Crystal record: Mg2Hf2Pd (I4/mmm)

This crystal was modelled from Mg2Sc2Pd (I4/mmm) by replacing Sc by Hf.

We optimised the atoms and lattice with plane-wave r2SCAN in our DFT code, keeping the symmetry. For comparison we relaxed it with the hybrid HSE06 (our DFT code), PBEsol (our DFT code) and the machine-learned potential PET-OMAD-S.

Computing times, on virtual CPUs of a shared AMD EPYC server
Method | k-points | One run
r2SCAN (our DFT code) | 10×10×10 | 74 s on 1 CPU
r2SCAN (VASP) | 10×10×10 | not given
PBEsol (our DFT code) | 10×10×10 | 42 s on 1 CPU
SCAN (VASP) | 10×10×10 | not given
OFR2 (VASP) | 10×10×10 | not given
HSE06 (our DFT code) | 8×8×8 | 33 s on 8 CPUs
HISS (our DFT code) | 8×8×8 | 39 s on 8 CPUs
PET-OMAD-S | n/a | under 1 s on 1 CPU
PBEsol+DMFT (w2dynamics) | 12×12×12 | not given
One run is the wall time to compute the 5-atom cell from scratch, at fixed geometry with those k-points, plus any analysis of its bands, orbitals and charges, which differs between methods. DMFT's k-points and times are for primitive cells, which can have fewer atoms, and one run covers its bands and all the iterations of its loop.

The cell's proportions changed by 25% as it relaxed. HSE06 tends to make a metal's bands too wide and its moments too large, so a GGA is often nearer to measurement. The density of states is a broadened average over interpolated bands, and can be 20% or more from the value at the Fermi level itself.

{"space_group": "I4/mmm (No. 139)", "abc_angstrom": [3.058, 3.058, 21.71], "angles": [90, 90, 90], "sites": [["Mg", "4e", 0, 0, 0.1954], ["Hf", "4e", 0, 0, 0.4129], ["Pd", "2a", 0, 0, 0]]}

At 0 K, r2SCAN finds no imaginary vibration at the zone centre, though HSE06 finds it unstable against strain.

Formation energy (eV/atom): r2SCAN gives −0.135, HSE06 gives −0.149, PBEsol gives −0.153, PET-OMAD-S gives −0.176
Volume per atom (Å³): r2SCAN gives 20.30, HSE06 gives 20.47, PBEsol gives 19.90, PET-OMAD-S gives 19.78
Bulk modulus (GPa): PBEsol gives 70, PET-OMAD-S gives 69
Density of states at E_F (states/eV per atom): r2SCAN gives 0.96, HSE06 gives 0.87, PBEsol gives 0.92
Shear modulus (GPa): PBEsol gives 27, PET-OMAD-S gives 33
Debye temperature from elasticity (K): PBEsol gives 219, PET-OMAD-S gives 240

It has no band gap in r2SCAN, and the states at the Fermi level are mainly Hf d. It has none in HSE06 or HISS either. Local-orbital PBEsol in the program CP2K has no result, as its relaxation didn't settle in 14 steps. Dynamical mean-field theory (PBEsol+DMFT in w2dynamics; U = 5.1 eV and J = 0.7 eV on Pd d) describes the paramagnet at 600 K. Such results depend on U and J. The paramagnet is a Fermi liquid. It has a mass enhancement of 1.0 and no large unscreened d moment.